Computed properties of Cs2MgCdBr6 (P-3m1)

This crystal was modelled from CsCdBr3 (P63/mmc) by replacing 50% of the Cd by Mg in an ordered pattern.

Method
Structure relaxed by PBEsol in the program VASP. Also run on that structure: the hybrid HSE06@PBE (GPAW) and LDA+SOC (GPAW). Relaxed separately: the machine-learned potential PET-MAD-S 1.6+D3(BJ).

Computing times, on virtual CPUs of a shared server
Method | k-points | One run
PBEsol (VASP) | 4×4×4 | not given
LDA+SOC (GPAW) | 4×4×4 | 3.2 min on 2 CPUs
r2SCAN (VASP) | 4×4×4 | not given
HSE06@PBE (GPAW) | 2×2×2 | 1.9 min on 2 CPUs
PET-MAD-S 1.6+D3(BJ) | n/a | under 1 s on 1 CPU
One run is the wall time to compute the 10-atom cell from scratch, at fixed geometry with those k-points, plus any analysis of its bands, orbitals and charges, which differs between methods.

The formation energy's elemental references include the Br2 molecule.

Structure
The crystal is trigonal, P-3m1 (No. 164), with a = 7.584 Å, c = 6.593 Å. Its sites are Br 6i (0.1644, 0.3287, 0.240); Mg 1a (0, 0, 0); Cd 1b (0, 0, 1/2); Cs 2d (2/3, 1/3, 0.252).

Stability
At 0 K, PBEsol finds a vibration that is very soft or unstable, though PBEsol in the program GPAW finds no imaginary vibration at the zone centre.

Properties
Property | Method and value
Band gap (eV) | PBEsol gives 3.24, HSE06@PBE gives 4.48, LDA+SOC gives 2.96
Formation energy (eV/atom) | PBEsol gives −1.604, PET-MAD-S 1.6+D3(BJ) gives −1.885
Volume per atom (Å³) | PBEsol gives 32.84, PET-MAD-S 1.6+D3(BJ) gives 32.91
Bulk modulus (GPa) | PBEsol gives 14, PET-MAD-S 1.6+D3(BJ) gives 16
Harmonic-mean electron mass (m_e) | PBEsol gives 0.405, LDA+SOC gives 0.379
Mean electronic permittivity | PBEsol gives 3.39
Shear modulus (GPa) | PBEsol gives 4, PET-MAD-S 1.6+D3(BJ) gives 6

In PBEsol the valence edge is mainly Br p; the conduction edge is mainly Cd s and Br p. Local-orbital PBE in the program SIESTA disagrees on the volume per atom, giving 35.57 Å³.